Crystal record: Ca4IrRh3Ag2 (Cm)

This crystal was built from Ca2Rh2Zn (Immm) by replacing Zn by Ag, then replacing 25% of the Rh by Ir in an ordered pattern.

We optimised the atoms and lattice with plane-wave r2SCAN, keeping the symmetry. For comparison we relaxed it with PBEsol and the machine-learned potential MACE-MPA-0.

Computing times, on virtual CPUs of a shared AMD EPYC server
Method | k-points | One run
r2SCAN | 7×7×5 | 3.4 min on 1 CPU
PBEsol | 7×7×5 | 2.4 min on 1 CPU
r2SCAN+SOC | 7×7×5 | 2.7 min on 4 CPUs
MACE-MPA-0 | n/a | under 1 s on 1 CPU
One run is the wall time to compute the 10-atom cell from scratch, at fixed geometry with those k-points, plus any analysis of its bands, orbitals and charges, which differs between methods.

The density of states is a broadened average over interpolated bands, and can be 20% or more from the value at the Fermi level itself.

The crystal is monoclinic (Cm). Its primitive cell in fractional coordinates:
a, b, c = 5.583, 5.583, 6.986 Å; α, β, γ = 85.81°, 94.19°, 77.52°
Ca 0.6956 0.7004 0.9995
Ca 0.201 0.1979 0.5013
Ca 0.2996 0.3044 0.9995
Ca 0.8021 0.799 0.5013
Ag 0.7473 0.2527 0.7474
Ag 0.2522 0.7478 0.2531
Ir 0.1299 0.8701 0.8696
Rh 0.6349 0.3651 0.3653
Rh 0.3653 0.6347 0.635
Rh 0.872 0.128 0.1281

At 0 K, r2SCAN finds no imaginary vibration at the zone centre. Its r2SCAN energy of mixing from Ca2Rh2Ag and Ca2Ir2Ag in the Immm structure is +9 meV/atom.

Property | r2SCAN | PBEsol | MACE-MPA-0
Formation energy (eV/atom) | −0.319 | −0.251 | −0.309
Volume per atom (Å³) | 21.11 | 20.60 | 21.91
Bulk modulus (GPa) | n/a | 87 | 67
Density of states within 0.4 eV of E_F (states/eV per atom) | 0.64 | 0.68 | n/a
Shear modulus (GPa) | n/a | 32 | 24
Debye temperature from elasticity (K) | n/a | 259 | 226

It has no band gap in r2SCAN.